Relaxed structures: V2O3

Shear strain was applied to V2O3 between [11-20] and [1-100]. The strain is the decrease of the right angle between them, in hundredths of a radian. Only the atoms relaxed in the strained cells.

V2O3 (R-3c), +1.5% shear strain between [11-20] and [1-100], spin-polarized, relaxed in PBEsol (VASP):
{"group": "P-1", "cell": {"a": 4.75, "b": 4.781, "c": 5.483, "alpha": 64.39, "beta": 64.45, "gamma": 60.65}, "sites": [["O", "2i", 0.0774, 0.2492, 0.2504], ["O", "2i", 0.2484, 0.076, 0.7509], ["O", "2i", 0.426, 0.5743, 0.2505], ["V", "2i", 0.1602, 0.6598, 0.0196], ["V", "2i", 0.3399, 0.8402, 0.4804]]}

V2O3 (R-3c), +3% shear strain between [11-20] and [1-100], spin-polarized, relaxed in PBEsol (VASP):
{"group": "P-1", "cell": {"a": 4.719, "b": 4.781, "c": 5.474, "alpha": 64.59, "beta": 64.71, "gamma": 61.29}, "sites": [["O", "2i", 0.0791, 0.2485, 0.2507], ["O", "2i", 0.2469, 0.0763, 0.7517], ["O", "2i", 0.4279, 0.5728, 0.251], ["V", "2i", 0.1605, 0.6593, 0.0195], ["V", "2i", 0.3398, 0.8407, 0.4805]]}

V2O3 (R-3c), +4.5% shear strain between [11-20] and [1-100], spin-polarized, relaxed in PBEsol (VASP):
{"group": "P-1", "cell": {"a": 4.688, "b": 4.782, "c": 5.465, "alpha": 64.78, "beta": 64.97, "gamma": 61.95}, "sites": [["O", "2i", 0.0808, 0.2479, 0.2509], ["O", "2i", 0.2453, 0.0766, 0.7526], ["O", "2i", 0.4296, 0.5713, 0.2516], ["V", "2i", 0.1608, 0.6588, 0.0195], ["V", "2i", 0.3397, 0.8412, 0.4805]]}
